Relaxed structures: Ti4Pt4Ge3Si

In Ti4Pt4Ge3Si, every Ge atom was replaced by Sn or Pb. Each began in the structure of Ti4Pt4Ge3Si, and the atoms and the lattice relaxed within its symmetry.

Ti4Pt4Sn3Si (Amm2), relaxed in PBEsol:
{"group": "Amm2", "cell": {"a": 4.287, "b": 8.612, "c": 12.168}, "sites": [["Pt", "2a", 0, 0, 0.3756], ["Pt", "2a", 0, 0, 0.8656], ["Pt", "4e", 0.5, 0.2376, 0.6308], ["Si", "2b", 0.5, 0, 0.75], ["Sn", "2b", 0.5, 0, 0.2475], ["Sn", "4d", 0, 0.2476, 0.0003], ["Ti", "2b", 0.5, 0, 0.5021], ["Ti", "2b", 0.5, 0, 0.9961], ["Ti", "4d", 0, 0.2449, 0.7504]]}

Ti4Pt4Pb3Si (Amm2), relaxed in PBEsol:
{"group": "Amm2", "cell": {"a": 4.321, "b": 8.754, "c": 12.328}, "sites": [["Pb", "2b", 0.5, 0, 0.2442], ["Pb", "4d", 0, 0.2452, 0.0006], ["Pt", "2a", 0, 0, 0.3764], ["Pt", "2a", 0, 0, 0.8612], ["Pt", "4e", 0.5, 0.2296, 0.6344], ["Si", "2b", 0.5, 0, 0.7506], ["Ti", "2b", 0.5, 0, 0.5024], ["Ti", "2b", 0.5, 0, 0.9929], ["Ti", "4d", 0, 0.2434, 0.7511]]}

Ti4Pt4Pb3Si (Amm2), held on the lattice of Ti4Pt4Ge3Si, relaxed in r2SCAN:
{"group": "Amm2", "cell": {"a": 4.19, "b": 8.383, "c": 11.857}, "sites": [["Pb", "2b", 0.5, 0, 0.2447], ["Pb", "4d", 0, 0.2434, 0.0012], ["Pt", "2a", 0, 0, 0.3761], ["Pt", "2a", 0, 0, 0.8608], ["Pt", "4e", 0.5, 0.2307, 0.6335], ["Si", "2b", 0.5, 0, 0.7523], ["Ti", "2b", 0.5, 0, 0.501], ["Ti", "2b", 0.5, 0, 0.9949], ["Ti", "4d", 0, 0.2457, 0.7505]]}

Ti4Pt4Pb3Si (Amm2), held on the lattice of Ti4Pt4Ge3Si, relaxed in PBEsol:
{"group": "Amm2", "cell": {"a": 4.17, "b": 8.344, "c": 11.802}, "sites": [["Pb", "2b", 0.5, 0, 0.2445], ["Pb", "4d", 0, 0.2431, 0.0012], ["Pt", "2a", 0, 0, 0.3762], ["Pt", "2a", 0, 0, 0.8606], ["Pt", "4e", 0.5, 0.2305, 0.6334], ["Si", "2b", 0.5, 0, 0.7528], ["Ti", "2b", 0.5, 0, 0.5007], ["Ti", "2b", 0.5, 0, 0.9951], ["Ti", "4d", 0, 0.2461, 0.7504]]}
